Relaxed structures: CuInBr4

Hydrostatic pressure was applied to CuInBr4. The atoms and the lattice relaxed at each pressure.

CuInBr4 (C2/m), at 0.5 GPa, relaxed in PBE+D3(BJ) (VASP):
{"group": "C2/m", "cell": {"a": 12.42, "b": 3.873, "c": 6.629, "beta": 100.37}, "sites": [["Br", "4i", 0.119, 0.5, 0.8727], ["Br", "4i", 0.1292, 0, 0.3704], ["Cu", "2a", 0, 0, 0], ["In", "2d", 0, 0.5, 0.5]]}

CuInBr4 (C2/m), at 1 GPa, relaxed in PBE+D3(BJ) (VASP):
{"group": "C2/m", "cell": {"a": 12.284, "b": 3.858, "c": 6.599, "beta": 100.52}, "sites": [["Br", "4i", 0.1207, 0.5, 0.874], ["Br", "4i", 0.1305, 0, 0.3704], ["Cu", "2a", 0, 0, 0], ["In", "2d", 0, 0.5, 0.5]]}

CuInBr4 (C2/m), at 1.5 GPa, relaxed in PBE+D3(BJ) (VASP):
{"group": "C2/m", "cell": {"a": 12.177, "b": 3.843, "c": 6.572, "beta": 100.62}, "sites": [["Br", "4i", 0.1221, 0.5, 0.8751], ["Br", "4i", 0.1315, 0, 0.3703], ["Cu", "2a", 0, 0, 0], ["In", "2d", 0, 0.5, 0.5]]}

CuInBr4 (C2/m), at 2 GPa, relaxed in PBE+D3(BJ) (VASP):
{"group": "C2/m", "cell": {"a": 12.088, "b": 3.828, "c": 6.547, "beta": 100.68}, "sites": [["Br", "4i", 0.1232, 0.5, 0.876], ["Br", "4i", 0.1325, 0, 0.3702], ["Cu", "2a", 0, 0, 0], ["In", "2d", 0, 0.5, 0.5]]}
